Computed properties of CsLiNiF6 (F-43m)

This crystal was built from CsRbNiF6 (F-43m; itself made from Rb2NiF6 by substitution) by replacing Rb by Li.

Method
PBEsol: plane-wave DFT (Quantum ESPRESSO), gave the structure
HSE06: hybrid DFT (VASP), at the PBEsol geometry
PBE+U: plane-wave DFT (GPAW; U = 6.2 eV on Ni 3d), at the PBEsol geometry
MACE-MPA-0: machine-learned potential, relaxed for itself

Computing times, on virtual CPUs of a shared server
Method | k-points | One run
PBEsol (Quantum ESPRESSO) | 5×5×5 | 1.9 min on 1 CPU
PBE+U (GPAW) | 5×5×5 | not given
mBJ (VASP) | 5×5×5 | not given
HSE06 (VASP) | 3×3×3 | not given
MACE-MPA-0 | n/a | under 1 s on 1 CPU
One run is the wall time to compute the 9-atom cell from scratch, at fixed geometry with those k-points, plus any analysis of its bands, orbitals and charges, which differs between methods.

A machine-learned potential finds that this structure, once disturbed, distorts and gains at least 157 meV per atom. The HSE06 k-mesh misses a band edge, which was reached by a step of 0.08 eV along the PBEsol bands. The properties listed below are for a state with no moment on Ni.

Structure
Cubic, F-43m (No. 216), with a = 8.387 Å
F 24f (0, 0, 0.213)
Ni 4a (0, 0, 0)
Li 4d (1/4, 1/4, 3/4)
Cs 4c (1/4, 1/4, 1/4)

Ni has 6 F at 1.79 Å.

Properties
Band gap (eV): PBEsol gives 1.67, HSE06 gives 4.01, PBE+U gives 2.49
Formation energy (eV/atom): PBEsol gives −2.063
Volume per atom (Å³): PBEsol gives 16.39, MACE-MPA-0 gives 18.45
Harmonic-mean electron mass (m_e): PBE+U gives 3.258
Highest TO phonon at Γ (cm⁻¹): PBEsol gives 634, MACE-MPA-0 gives 534

In PBEsol the gap is indirect; the valence edge is mainly F p and Ni d; the conduction edge is mainly Ni d and F p. mBJ in the program VASP disagrees on the harmonic-mean electron mass, giving 7.569 m_e.

Stability
At 0 K, PBEsol finds it unstable, with imaginary vibration at the zone centre (down to 198i cm⁻¹).